Relaxed structures: CoIn4

In CoIn4, every Co atom was replaced by Ni, Cu or Pt. Each began in the structure of CoIn4, and the atoms and the lattice relaxed within its symmetry.

CoIn4 (Pm-3m), relaxed in SOGGA (VASP):
{"group": "Pm-3m", "cell": {"a": 4.894}, "sites": [["Co", "1a", 0, 0, 0], ["In", "1b", 0.5, 0.5, 0.5], ["In", "3d", 0, 0, 0.5]]}

CoIn4 (Pm-3m), relaxed in LDA (SIESTA):
{"group": "Pm-3m", "cell": {"a": 4.878}, "sites": [["Co", "1a", 0, 0, 0], ["In", "1b", 0.5, 0.5, 0.5], ["In", "3d", 0, 0, 0.5]]}

NiIn4 (Pm-3m), relaxed in PBEsol (VASP):
{"group": "Pm-3m", "cell": {"a": 4.921}, "sites": [["In", "1b", 0.5, 0.5, 0.5], ["In", "3d", 0, 0, 0.5], ["Ni", "1a", 0, 0, 0]]}

NiIn4 (Pm-3m), relaxed in SOGGA (VASP):
{"group": "Pm-3m", "cell": {"a": 4.897}, "sites": [["In", "1b", 0.5, 0.5, 0.5], ["In", "3d", 0, 0, 0.5], ["Ni", "1a", 0, 0, 0]]}

NiIn4 (Pm-3m), relaxed in LDA (SIESTA):
{"group": "Pm-3m", "cell": {"a": 4.882}, "sites": [["In", "1b", 0.5, 0.5, 0.5], ["In", "3d", 0, 0, 0.5], ["Ni", "1a", 0, 0, 0]]}

CuIn4 (Pm-3m), unstable to distortion according to a learned potential, relaxed in PBEsol (VASP):
{"group": "Pm-3m", "cell": {"a": 5.025}, "sites": [["Cu", "1a", 0, 0, 0], ["In", "1b", 0.5, 0.5, 0.5], ["In", "3d", 0, 0, 0.5]]}

CuIn4 (Pm-3m), unstable to distortion according to a learned potential, relaxed in SOGGA (VASP):
{"group": "Pm-3m", "cell": {"a": 4.995}, "sites": [["Cu", "1a", 0, 0, 0], ["In", "1b", 0.5, 0.5, 0.5], ["In", "3d", 0, 0, 0.5]]}

CuIn4 (Pm-3m), unstable to distortion according to a learned potential, relaxed in LDA (SIESTA):
{"group": "Pm-3m", "cell": {"a": 5.007}, "sites": [["Cu", "1a", 0, 0, 0], ["In", "1b", 0.5, 0.5, 0.5], ["In", "3d", 0, 0, 0.5]]}

PtIn4 (Pm-3m), unstable to distortion according to a learned potential, relaxed in PBEsol (VASP):
{"group": "Pm-3m", "cell": {"a": 5.144}, "sites": [["In", "1b", 0.5, 0.5, 0.5], ["In", "3d", 0, 0, 0.5], ["Pt", "1a", 0, 0, 0]]}

PtIn4 (Pm-3m), unstable to distortion according to a learned potential, relaxed in SOGGA (VASP):
{"group": "Pm-3m", "cell": {"a": 5.12}, "sites": [["In", "1b", 0.5, 0.5, 0.5], ["In", "3d", 0, 0, 0.5], ["Pt", "1a", 0, 0, 0]]}

PtIn4 (Pm-3m), unstable to distortion according to a learned potential, relaxed in LDA (SIESTA):
{"group": "Pm-3m", "cell": {"a": 5.132}, "sites": [["In", "1b", 0.5, 0.5, 0.5], ["In", "3d", 0, 0, 0.5], ["Pt", "1a", 0, 0, 0]]}

PtIn4 (Pm-3m), held on the lattice of CoIn4, relaxed in r2SCAN (VASP):
{"group": "Pm-3m", "cell": {"a": 4.956}, "sites": [["In", "1b", 0.5, 0.5, 0.5], ["In", "3d", 0, 0, 0.5], ["Pt", "1a", 0, 0, 0]]}

PtIn4 (Pm-3m), held on the lattice of CoIn4, relaxed in PBEsol (VASP):
{"group": "Pm-3m", "cell": {"a": 4.915}, "sites": [["In", "1b", 0.5, 0.5, 0.5], ["In", "3d", 0, 0, 0.5], ["Pt", "1a", 0, 0, 0]]}

PtIn4 (Pm-3m), held on the lattice of CoIn4, relaxed in SOGGA (VASP):
{"group": "Pm-3m", "cell": {"a": 4.893}, "sites": [["In", "1b", 0.5, 0.5, 0.5], ["In", "3d", 0, 0, 0.5], ["Pt", "1a", 0, 0, 0]]}

PtIn4 (Pm-3m), held on the lattice of CoIn4, relaxed in LDA (SIESTA):
{"group": "Pm-3m", "cell": {"a": 4.878}, "sites": [["In", "1b", 0.5, 0.5, 0.5], ["In", "3d", 0, 0, 0.5], ["Pt", "1a", 0, 0, 0]]}
